Relaxed structures: WSSe

The amount of As in WSSe was varied, by putting it in place of one Se atom (site 2 of 4) in cells of 36 and 12 atoms. In each cell the atoms and the lattice relaxed.

As substituting for Se (site 2 of 4) in WSSe (P3m1), 8.33% As, relaxed in PBE+D3(BJ):
{"group": "P31m", "cell": {"a": 5.578, "c": 24.677}, "sites": [["As", "1a", 0, 0, 0.9431], ["S", "1a", 0, 0, 0.31], ["S", "1a", 0, 0, 0.4356], ["S", "1a", 0, 0, 0.8101], ["S", "2b", "1/3", "2/3", 0.31], ["S", "2b", "1/3", "2/3", 0.4356], ["S", "2b", "1/3", "2/3", 0.8106], ["S", "3c", 0, 0.6666, 0.1926], ["Se", "2b", "1/3", "2/3", 0.9413], ["Se", "3c", 0, 0.6666, 0.6936], ["Se", "3c", 0, 0.6667, 0.5554], ["Se", "3c", 0, 0.6674, 0.0607], ["W", "1a", 0, 0, 0.1303], ["W", "1a", 0, 0, 0.6246], ["W", "2b", "1/3", "2/3", 0.1303], ["W", "2b", "1/3", "2/3", 0.6246], ["W", "3c", 0, 0.6667, 0.3728], ["W", "3c", 0, 0.6693, 0.872]]}

As substituting for Se (site 2 of 4) in WSSe (P3m1), 25% As, relaxed in PBE+D3(BJ):
12
Lattice="1.599 2.7696 0 -3.198 0 0 0 0 24.8588" pbc="T T T"
Se -1.599 0.923 1.53
W 0 1.846 3.261
S -1.599 0.923 4.805
S 0 1.846 7.705
W -1.599 0.923 9.264
S 0 1.846 10.823
Se -1.599 0.923 13.787
W 0 1.846 15.503
Se -1.599 0.923 17.219
S 0 1.846 20.114
W -1.599 0.923 21.645
As 0 1.846 23.497
